Relaxed structures: SiC

A uniaxial stress strained SiC along [11-20]. Positive strain is tensile. The atoms and the rest of the lattice relaxed, so that the only stress is the imposed one.

SiC (P63mc), -0.5% uniaxial strain along [11-20], relaxed in PBEsol (VASP):
{"group": "Cmc2_1", "cell": {"a": 3.062, "b": 5.336, "c": 5.053}, "sites": [["C", "4a", 0, 0.3339, 0.6247], ["Si", "4a", 0, 0.3334, 0.0003]]}

SiC (P63mc), -1.5% uniaxial strain along [11-20], other dimensions held, relaxed in PBEsol (VASP):
{"group": "Cmc2_1", "cell": {"a": 3.031, "b": 5.33, "c": 5.051}, "sites": [["C", "4a", 0, 0.3346, 0.625], ["Si", "4a", 0, 0.3335, 0]]}
